Relaxed structures: Ta3In

A uniaxial stress strained Ta3In along [001]. Positive strain is tensile. The atoms and the rest of the lattice relaxed, so that the only stress is the imposed one.

Ta3In (P4/mmm), relaxed in rMS-RPBEl (VASP):
{"group": "P4/mmm", "cell": {"a": 3.422, "c": 6.365}, "sites": [["In", "1b", 0, 0, 0.5], ["Ta", "1a", 0, 0, 0], ["Ta", "2h", 0.5, 0.5, 0.2281]]}

Ta3In (P4/mmm), +0.8% uniaxial strain along [001], relaxed in r2SCAN (our DFT code):
{"group": "P4/mmm", "cell": {"a": 3.424, "c": 6.404}, "sites": [["In", "1b", 0, 0, 0.5], ["Ta", "1a", 0, 0, 0], ["Ta", "2h", 0.5, 0.5, 0.2292]]}

Ta3In (P4/mmm), +0.8% uniaxial strain along [001], relaxed in PBEsol (our DFT code):
{"group": "P4/mmm", "cell": {"a": 3.401, "c": 6.37}, "sites": [["In", "1b", 0, 0, 0.5], ["Ta", "1a", 0, 0, 0], ["Ta", "2h", 0.5, 0.5, 0.2295]]}

Ta3In (P4/mmm), +0.8% uniaxial strain along [001], relaxed in rMS-RPBEl (VASP):
{"group": "P4/mmm", "cell": {"a": 3.413, "c": 6.416}, "sites": [["In", "1b", 0, 0, 0.5], ["Ta", "1a", 0, 0, 0], ["Ta", "2h", 0.5, 0.5, 0.227]]}

Ta3In (P4/mmm), +0.8% uniaxial strain along [001], relaxed in LDA (SIESTA):
{"group": "P4/mmm", "cell": {"a": 3.364, "c": 6.359}, "sites": [["In", "1b", 0, 0, 0.5], ["Ta", "1a", 0, 0, 0], ["Ta", "2h", 0.5, 0.5, 0.2277]]}

Ta3In (P4/mmm), +1.6% uniaxial strain along [001], relaxed in r2SCAN (our DFT code):
{"group": "P4/mmm", "cell": {"a": 3.416, "c": 6.455}, "sites": [["In", "1b", 0, 0, 0.5], ["Ta", "1a", 0, 0, 0], ["Ta", "2h", 0.5, 0.5, 0.228]]}

Ta3In (P4/mmm), +1.6% uniaxial strain along [001], relaxed in PBEsol (our DFT code):
{"group": "P4/mmm", "cell": {"a": 3.392, "c": 6.42}, "sites": [["In", "1b", 0, 0, 0.5], ["Ta", "1a", 0, 0, 0], ["Ta", "2h", 0.5, 0.5, 0.2284]]}

Ta3In (P4/mmm), +1.6% uniaxial strain along [001], relaxed in rMS-RPBEl (VASP):
{"group": "P4/mmm", "cell": {"a": 3.405, "c": 6.466}, "sites": [["In", "1b", 0, 0, 0.5], ["Ta", "1a", 0, 0, 0], ["Ta", "2h", 0.5, 0.5, 0.2259]]}

Ta3In (P4/mmm), +1.6% uniaxial strain along [001], relaxed in LDA (SIESTA):
{"group": "P4/mmm", "cell": {"a": 3.356, "c": 6.409}, "sites": [["In", "1b", 0, 0, 0.5], ["Ta", "1a", 0, 0, 0], ["Ta", "2h", 0.5, 0.5, 0.2265]]}

Ta3In (P4/mmm), +2.4% uniaxial strain along [001], relaxed in r2SCAN (our DFT code):
{"group": "P4/mmm", "cell": {"a": 3.407, "c": 6.505}, "sites": [["In", "1b", 0, 0, 0.5], ["Ta", "1a", 0, 0, 0], ["Ta", "2h", 0.5, 0.5, 0.2269]]}

Ta3In (P4/mmm), +2.4% uniaxial strain along [001], relaxed in PBEsol (our DFT code):
{"group": "P4/mmm", "cell": {"a": 3.384, "c": 6.471}, "sites": [["In", "1b", 0, 0, 0.5], ["Ta", "1a", 0, 0, 0], ["Ta", "2h", 0.5, 0.5, 0.2274]]}

Ta3In (P4/mmm), +2.4% uniaxial strain along [001], relaxed in rMS-RPBEl (VASP):
{"group": "P4/mmm", "cell": {"a": 3.397, "c": 6.517}, "sites": [["In", "1b", 0, 0, 0.5], ["Ta", "1a", 0, 0, 0], ["Ta", "2h", 0.5, 0.5, 0.2249]]}

Ta3In (P4/mmm), +2.4% uniaxial strain along [001], relaxed in LDA (SIESTA):
{"group": "P4/mmm", "cell": {"a": 3.348, "c": 6.46}, "sites": [["In", "1b", 0, 0, 0.5], ["Ta", "1a", 0, 0, 0], ["Ta", "2h", 0.5, 0.5, 0.2254]]}

Ta3In (P4/mmm), +2.4% uniaxial strain along [001], other dimensions held, relaxed in r2SCAN (our DFT code):
{"group": "P4/mmm", "cell": {"a": 3.432, "c": 6.505}, "sites": [["In", "1b", 0, 0, 0.5], ["Ta", "1a", 0, 0, 0], ["Ta", "2h", 0.5, 0.5, 0.2264]]}

Ta3In (P4/mmm), +2.4% uniaxial strain along [001], other dimensions held, relaxed in PBEsol (our DFT code):
{"group": "P4/mmm", "cell": {"a": 3.409, "c": 6.471}, "sites": [["In", "1b", 0, 0, 0.5], ["Ta", "1a", 0, 0, 0], ["Ta", "2h", 0.5, 0.5, 0.2267]]}

Ta3In (P4/mmm), +2.4% uniaxial strain along [001], other dimensions held, relaxed in rMS-RPBEl (VASP):
{"group": "P4/mmm", "cell": {"a": 3.422, "c": 6.517}, "sites": [["In", "1b", 0, 0, 0.5], ["Ta", "1a", 0, 0, 0], ["Ta", "2h", 0.5, 0.5, 0.2242]]}

Ta3In (P4/mmm), +2.4% uniaxial strain along [001], other dimensions held, relaxed in LDA (SIESTA):
{"group": "P4/mmm", "cell": {"a": 3.372, "c": 6.46}, "sites": [["In", "1b", 0, 0, 0.5], ["Ta", "1a", 0, 0, 0], ["Ta", "2h", 0.5, 0.5, 0.2248]]}
